Crystal record: NiGa2 (P-3m1)

This crystal was built from NiAl2 (P-3m1; itself made from Al by substitution) by replacing Al by Ga.

Method
Our DFT code relaxed the cell in PBEsol, with our DFT code's soft PAW datasets, plane waves to 420 eV, Gaussian smearing of 0.1 eV. A copy was also relaxed with the machine-learned potential MACE-MPA-0, r2SCAN (our DFT code) and RPBE (VASP).

Computing times, on virtual CPUs of a shared Intel Xeon (Granite Rapids) server
Method | k-points | One run
PBEsol (our DFT code) | 15×15×6 | 21 s on 1 CPU
RPBE (VASP) | 15×15×6 | not given
r2SCAN (our DFT code) | 15×15×6 | 46 s on 1 CPU
MACE-MPA-0 | n/a | under 1 s on 1 CPU
One run is the wall time to compute the 3-atom cell from scratch, at fixed geometry with those k-points, plus any analysis of its bands, orbitals and charges, which differs between methods.

A machine-learned potential finds that this structure, once disturbed, distorts and gains at least 140 meV per atom. The density of states is a broadened average over interpolated bands, and can be 20% or more from the value at the Fermi level itself. The properties listed below are for a state with no moment on Ni. The Fermi velocity is from interpolated bands, which at times puts it 10 to 20% too low.

Structure
{"space_group": "P-3m1 (No. 164)", "abc_angstrom": [2.837, 2.837, 5.955], "angles": [90, 90, 120], "sites": [["Ga", "2d", 0.6667, 0.3333, 0.1934], ["Ni", "1b", 0, 0, 0.5]]}

Stability
At 0 K, PBEsol finds it unstable against strain, though PBEsol in the program VASP finds no imaginary vibration at the zone centre.

Properties
Property | PBEsol | MACE-MPA-0 | r2SCAN | RPBE
Formation energy (eV/atom) | −0.188 | −0.167 | −0.113 | −0.148
Volume per atom (Å³) | 13.84 | 14.78 | 13.94 | 15.09
Density of states at E_F (states/eV per atom) | 0.43 | n/a | 0.40 | 0.48
Highest phonon at Γ (cm⁻¹) | 246 | 205 | 244 | n/a
Mean Fermi velocity (10⁵ m/s) | 6.3 | n/a | 6.5 | 6.1

It has no band gap in PBEsol, and the states at the Fermi level are mainly Ga p and Ni d. With 20×20×8 k-points in place of 15×15×6, PBEsol gives a mean Fermi velocity of 6.9 × 10⁵ m/s.